Trigonal SrCoCuZn from first principles

This crystal was built from SrNiCuZn (R3m) by replacing Ni by Co.

Method
We optimised the atoms and lattice with plane-wave r2SCAN in our DFT code, keeping the symmetry. We then ran PBEsol+SOC (VASP) on the result. For comparison we relaxed it with the hybrid HSE06 (our DFT code) and PBEsol (our DFT code).

Computing times, on virtual CPUs of a shared AMD EPYC server
Method | k-points | One run
r2SCAN (our DFT code) | 10×10×10 | 2.7 min on 2 CPUs
r2SCAN (GPAW) | 10×10×10 | not given
PBEsol (our DFT code) | 10×10×10 | 85 s on 1 CPU
PBEsol+SOC (VASP) | 10×10×10 | not given
TASK (VASP) | 10×10×10 | not given
r2SCAN (our DFT code, second run) | 10×10×10 | 1.8 min on 1 CPU
HSE12s (our DFT code) | 8×8×8 | 4.2 min on 8 CPUs
HSE06 (our DFT code) | 8×8×8 | 3.4 min on 8 CPUs
PBEsol+DMFT (w2dynamics) | 12×12×12 | not given
One run is the wall time to compute the 4-atom cell from scratch, at fixed geometry with those k-points, plus any analysis of its bands, orbitals and charges, which differs between methods. DMFT's k-points and times are for primitive cells, which can have fewer atoms, and one run covers its bands and all the iterations of its loop.

r2SCAN tends to overstate a metal's moments. The Fermi velocity is from interpolated bands, which at times puts it 10 to 20% too low. HSE06 tends to make a metal's bands too wide and its moments too large, so a GGA is often nearer to measurement. The density of states is a broadened average over interpolated bands, and can be 20% or more from the value at the Fermi level itself. The spins were started parallel, and another order may lie lower.

Properties
Property | r2SCAN | HSE06 | PBEsol | PBEsol+SOC
Formation energy (eV/atom) | 0.035 | −0.075 | 0.038 | n/a
Spin moment per atom (μB) | 0.39 | 0.45 | 0.09 | 0.15
Volume per atom (Å³) | 20.78 | 22.09 | 19.28 | n/a
Density of states at E_F (states/eV per atom) | 0.58 | 0.46 | 0.76 | 0.97
Highest phonon at Γ (cm⁻¹) | n/a | 204 | 261 | n/a
Mean Fermi velocity (10⁵ m/s) | 4.4 | n/a | 3.1 | n/a

It has no band gap in r2SCAN. It has none in HSE12s or HSE06 either. Dynamical mean-field theory (PBEsol+DMFT in w2dynamics; U = 7.3 eV and J = 0.88 eV on Co d) describes the paramagnet at 600 K. Such results depend on U and J. The paramagnet is a Fermi liquid. It has a mass enhancement of 1.8 and no large unscreened d moment.

Stability
At 0 K, PBEsol finds no imaginary vibration at the zone centre. In r2SCAN it is unstable against its elements.

Structure
The crystal is trigonal (R3m). Its primitive cell in extended XYZ format, in Å:
4
Lattice="2.1204 3.6727 0 -2.1204 3.6727 0 0 -2.4484 5.3359" pbc="T T T"
Co 0 4.897 2.303
Cu 0 0 2.975
Zn 0 2.448 2.701
Sr 0 4.897 5.319